Relaxed structures: ZrGeSeTe3

In ZrGeSeTe3, every Zr atom was replaced by Ti, Sn or Hf. Each began in the structure of ZrGeSeTe3, and the atoms and the lattice relaxed within its symmetry.

ZrGeSeTe3 (Cmc21), relaxed in r2SCAN+D3(BJ) (VASP):
{"group": "Cmc2_1", "cell": {"a": 3.947, "b": 16.797, "c": 10.517}, "sites": [["Ge", "4a", 0, 0.2749, 0.8075], ["Se", "4a", 0, 0.2393, 0.5787], ["Te", "4a", 0, 0.1196, 0.2847], ["Te", "4a", 0, 0.392, 0.2994], ["Te", "4a", 0, 0.476, 0.5223], ["Zr", "4a", 0, 0.1556, 0.9999]]}

ZrGeSeTe3 (Cmc21), relaxed in rev-vdW-DF2 (VASP):
{"group": "Cmc2_1", "cell": {"a": 3.946, "b": 16.641, "c": 10.535}, "sites": [["Ge", "4a", 0, 0.2748, 0.809], ["Se", "4a", 0, 0.2386, 0.5767], ["Te", "4a", 0, 0.1167, 0.2842], ["Te", "4a", 0, 0.3925, 0.2983], ["Te", "4a", 0, 0.4791, 0.5238], ["Zr", "4a", 0, 0.154, 0.0005]]}

TiGeSeTe3 (Cmc21), relaxed in rev-vdW-DF2 (VASP):
{"group": "Cmc2_1", "cell": {"a": 3.842, "b": 16.544, "c": 10.269}, "sites": [["Ge", "4a", 0, 0.2736, 0.8159], ["Se", "4a", 0, 0.2428, 0.5755], ["Te", "4a", 0, 0.116, 0.2833], ["Te", "4a", 0, 0.3871, 0.2949], ["Te", "4a", 0, 0.4722, 0.5244], ["Ti", "4a", 0, 0.1556, 0.9985]]}

SnGeSeTe3 (Cmc21), relaxed in rev-vdW-DF2 (VASP):
{"group": "Cmc2_1", "cell": {"a": 4.088, "b": 14.954, "c": 11.635}, "sites": [["Ge", "4a", 0, 0.2095, 0.7893], ["Se", "4a", 0, 0.182, 0.5736], ["Sn", "4a", 0, 0.1874, 0.0432], ["Te", "4a", 0, 0.1562, 0.2898], ["Te", "4a", 0, 0.4373, 0.2818], ["Te", "4a", 0, 0.4656, 0.5149]]}

HfGeSeTe3 (Cmc21), relaxed in rev-vdW-DF2 (VASP):
{"group": "Cmc2_1", "cell": {"a": 3.934, "b": 16.611, "c": 10.497}, "sites": [["Ge", "4a", 0, 0.2748, 0.8111], ["Hf", "4a", 0, 0.1541, 0.0008], ["Se", "4a", 0, 0.2402, 0.5763], ["Te", "4a", 0, 0.1168, 0.2829], ["Te", "4a", 0, 0.3916, 0.2975], ["Te", "4a", 0, 0.4784, 0.5239]]}

TiGeSeTe3 (Cmc21), held on the lattice of ZrGeSeTe3, relaxed in r2SCAN+D3(BJ) (VASP):
{"group": "Cmc2_1", "cell": {"a": 3.947, "b": 16.792, "c": 10.517}, "sites": [["Ge", "4a", 0, 0.2729, 0.8102], ["Se", "4a", 0, 0.2426, 0.5769], ["Te", "4a", 0, 0.1219, 0.2787], ["Te", "4a", 0, 0.3854, 0.3026], ["Te", "4a", 0, 0.4652, 0.5251], ["Ti", "4a", 0, 0.1601, 0.9989]]}

TiGeSeTe3 (Cmc21), held on the lattice of ZrGeSeTe3, relaxed in rev-vdW-DF2 (VASP):
{"group": "Cmc2_1", "cell": {"a": 3.947, "b": 16.636, "c": 10.535}, "sites": [["Ge", "4a", 0, 0.2731, 0.8123], ["Se", "4a", 0, 0.2429, 0.5751], ["Te", "4a", 0, 0.1187, 0.2781], ["Te", "4a", 0, 0.3863, 0.3013], ["Te", "4a", 0, 0.4688, 0.5263], ["Ti", "4a", 0, 0.1579, 0.9994]]}
